Relaxed structures: In3AlP2As2

The amount of Ge in In3AlP2As2 was varied, by putting it in place of one P atom (next to 1 Al and 3 In) in cells of 32 and 16 atoms. In each cell the atoms and the lattice relaxed.

Ge substituting for P (next to 1 Al and 3 In) in In3AlP2As2 (R3m), 12.5% Ge, spin-polarized, relaxed in PBE:
{"group": "R3m", "cell": {"a": 8.427, "c": 41.612}, "sites": [["Al", "3a", 0, 0, 0.7512], ["Al", "9b", 0.1669, 0.3337, 0.0821], ["As", "3a", 0, 0, 0.4338], ["As", "3a", 0, 0, 0.9395], ["As", "9b", 0.0028, 0.5014, 0.9388], ["As", "9b", 0.1679, 0.3358, 0.7677], ["Ge", "3a", 0, 0, 0.6925], ["In", "3a", 0, 0, 0.004], ["In", "3a", 0, 0, 0.2472], ["In", "3a", 0, 0, 0.4985], ["In", "9b", 0.0012, 0.5006, 0.0027], ["In", "9b", 0.1668, 0.3336, 0.5816], ["In", "9b", 0.1671, 0.3342, 0.8319], ["P", "3a", 0, 0, 0.186], ["P", "9b", 0.1668, 0.3336, 0.5197], ["P", "9b", 0.1672, 0.3345, 0.0245]]}

Ge substituting for P (next to 1 Al and 3 In) in In3AlP2As2 (R3m), 25% Ge, spin-polarized, relaxed in PBE:
16
Lattice="-2.1053 3.6466 0 2.1053 3.6466 0 -2.1053 1.2155 -28.0228" pbc="T T T"
Ge -2.105 6.078 -26.9
Al -2.105 6.078 -24.377
As -2.105 3.647 -23.616
In -2.105 3.647 -20.932
P 0 4.862 -20.063
In 0 4.862 -17.49
As -2.105 6.078 -16.506
In 0 2.431 -13.846
P -2.105 3.647 -12.98
Al -2.105 3.647 -10.604
As 0 4.862 -9.854
In 0 4.862 -7.173
P 0 2.431 -6.305
In 0 2.431 -3.729
As -2.105 3.647 -2.725
In -2.105 3.647 -0.077
